CdCu3O4 (R-3m)

CdCu3O4 was derived from CdZn3O4 (R-3m; itself made from ZnO by substitution) by replacing Zn by Cu.

Method
r2SCAN: meta-GGA DFT (VASP), gave the structure
PBEsol: plane-wave DFT (VASP), relaxed for itself
RPA@r2SCAN: random-phase approximation (VASP), at the r2SCAN geometry
SevenNet-l3i5: machine-learned potential, relaxed for itself

Computing times, on virtual CPUs of a shared AMD EPYC server
Method | k-points | One run
r2SCAN (VASP) | 13×13×13 | 3.6 min on 16 CPUs
PBEsol (VASP) | 13×13×13 | 1.9 min on 6 CPUs
RPA@r2SCAN (VASP) | n/a | 4.2 h on 16 CPUs
SevenNet-l3i5 | n/a | under 1 s on 1 CPU
One run is the wall time to compute the 8-atom cell from scratch, at fixed geometry with those k-points, plus any analysis of its bands, orbitals and charges, which differs between methods. The RPA's time for a cell covers about twenty starts of its program, on the primitive cell and several k-meshes, which count as one run.

A machine-learned potential finds that this structure, once disturbed, distorts and gains at least 111 meV per atom. The RPA's numerical error is about 5 meV per atom in a crystal with a clear gap and 15 in one without, or at times three times that, so it doesn't resolve smaller differences. The density of states is a broadened average over interpolated bands, and can be 20% or more from the value at the Fermi level itself.

Structure
The crystal is trigonal (R-3m). Its primitive cell in POSCAR format:
CdCu3O4
1.0
-1.5322 2.6538 0
1.5322 2.6538 0
-1.5322 -0.8846 -9.9875
O Cu Cd
4 3 1
Direct
0.6287 0.7425 0.1138
0.8838 0.2324 0.3486
0.1162 0.7676 0.6514
0.3713 0.2575 0.8862
0 0 0
0.2553 0.4893 0.234
0.7447 0.5107 0.766
0.5 0 0.5

Stability
At 0 K, SevenNet-l3i5 finds it unstable, with imaginary vibration at the zone centre (down to 215i cm⁻¹).

Properties
Method | Formation energy (eV/atom) | Volume per atom (Å³) | Density of states at E_F (states/eV per atom)
r2SCAN | −0.699 | 10.15 | 0.69
PBEsol | −0.589 | 10.04 | 0.67
RPA@r2SCAN | −0.674 | n/a | n/a
SevenNet-l3i5 | −0.510 | 10.47 | n/a

It has no band gap in r2SCAN, and the states at the Fermi level are mainly Cu d and O p.